EuLa2Ga3 (P4/mmm)

This crystal was modelled from CaLa2Ga3 (P4/mmm) by replacing Ca by Sr, then replacing Sr by Eu.

The geometry is from PBEsol (420 eV cutoff) under symmetry constraints. Values from the hybrid HSE06 and the machine-learned potential PET-OMat-S follow a separate relaxation.

Computing times, on virtual CPUs of a shared AMD EPYC server
Method | k-points | One run
PBEsol | 10×10×4 | 81 s on 1 CPU
r2SCAN | 10×10×4 | 1.7 min on 1 CPU
HSE06 | 8×8×3 | 2.1 min on 8 CPUs
PET-OMat-S | n/a | under 1 s on 1 CPU
One run is the wall time to compute the 6-atom cell from scratch, at fixed geometry with those k-points, plus any analysis of its bands, orbitals and charges, which differs between methods.

PBEsol: Without U the 4f levels lie too near the Fermi level. HSE06: An open 4f shell can settle in one of several states, which need not be the lowest. HSE06 tends to make a metal's bands too wide and its moments too large, so a GGA is often nearer to measurement. The density of states is a broadened average over interpolated bands, and can be 20% or more from the value at the Fermi level itself. Bulk EuLa2Ga3 was computed with parallel spins. At its relaxed geometry under PBEsol, the lower of two antiparallel starts ends within 15 meV per magnetic atom, so the true order is left open.

Formation energy (eV/atom): PBEsol gives −0.540, HSE06 gives −0.550, PET-OMat-S gives −0.525
Spin moment per atom (μB): PBEsol gives 1.13, HSE06 gives 1.20
Volume per atom (Å³): PBEsol gives 25.18, HSE06 gives 27.22, PET-OMat-S gives 26.74
Bulk modulus (GPa): PBEsol gives 52, HSE06 gives 46, PET-OMat-S gives 45
Density of states at E_F (states/eV per atom): PBEsol gives 1.22, HSE06 gives 0.49

It has no band gap in PBEsol, and the states at the Fermi level are mainly Eu f, La d and Ga p. It has none in HSE06 either.

At 0 K, PBEsol finds no imaginary vibration at the zone centre, though PET-OMat-S finds a vibration that is very soft or unstable.

The crystal is tetragonal (P4/mmm). Its primitive cell in fractional coordinates:
a, b, c = 3.694, 3.694, 11.07 Å; α, β, γ = 90°, 90°, 90°
Eu 0 0 0
Ga 0.5 0.5 0.5
Ga 0.5 0.5 0.161
Ga 0.5 0.5 0.839
La 0 0 0.3298
La 0 0 0.6702